Magnetic moments of Er5Ni2In (I4/mcm)

The starting structure is Materials Project mp-1213219.

VASP relaxed the atoms and the lattice in PBE, with PBE PAW potentials (Ni_pv, In_d, Er_3), a 520 eV cutoff, Gaussian smearing of 0.1 eV and 5×5×5 k-points along the computed cell's own vectors. The spins are collinear and spin–orbit coupling is left out, so no moment has an orbital part. An atom's moment is the part within a sphere round it, so the atoms' moments needn't add up to the cell's.

Computing times, on virtual CPUs of a shared server
Method | k-points | Work | Runs | Total CPU time
PBE (VASP) | 5×5×5 | 1 cell of 16 atoms, relaxed | 5 | 5.4 h
A total includes any relaxation, mostly from another method's geometry, and further runs for band edges, spin states, other properties or references, whose cells and meshes can differ.

The 4f electrons of Er are frozen in the core, as in Er³⁺, so no computed moment includes theirs. By Hund's rules the free ion has 9 μB, from spin and orbit together, and a crystal's field can lower that. The PBE formation energy is against the pure elements, each relaxed by the same method, and has no fitted corrections. In a test on known compounds, such values lay typically 0.05 eV per atom from measured enthalpies, and over 0.18 in one case of ten. It doesn't show whether the crystal is stable against other compounds.

Net spin moment of the 16-atom cell, without the 4f electrons of Er: PBE gives 0.00 μB
Formation energy: PBE gives −0.377 eV/atom
Volume: PBE gives 23.99 Å³ per atom

In PBE the state given has no atom with a moment of 0.1 μB or more, and no gap or one of under 0.1 eV. Its spins started with sizes of 1.5 μB on Ni. The crystal was first relaxed from a start with parallel spins, and two other patterns of signs were then tried at that geometry. Both ended with much the same moments as the first. An order that wasn't tried may lie lower. The relaxation kept the symmetry of the atoms and their starting spins. Any distortions of under 0.02 Å were then averaged out.

The crystal is tetragonal (I4/mcm). Its 16-atom cell in extended XYZ format, in Å:
16
Lattice="-3.801 3.801 6.6409 3.801 -3.801 6.6409 3.801 3.801 -6.6409" pbc="T T T"
Ni 4.769 0.968 0
Ni -0.968 2.833 6.641
Ni 2.833 0.968 6.641
Ni 0.968 2.833 0
In 0 0 3.32
In 0 0 9.961
Er 0 0 0
Er 0 0 6.641
Er 1.219 5.02 1.784
Er 2.582 -1.219 4.857
Er 2.582 -1.219 8.425
Er 2.582 1.219 1.784
Er 2.582 1.219 -1.784
Er 1.219 5.02 -1.784
Er 1.219 2.582 4.857
Er 1.219 2.582 8.425

Spin moments in μB, without the 4f electrons of Er, in the same order of atoms:
PBE: 0.00 0.00 0.00 0.00 0.00 0.00 0.00 0.00 0.00 0.00 0.00 0.00 0.00 0.00 0.00 0.00

The measured lattice constant a is 7.546 Å (Lukachuk et al., 2005), while PBE gives 7.602 Å. The measured lattice constant c is 13.233 Å (Lukachuk et al., 2005), while PBE gives 13.282 Å.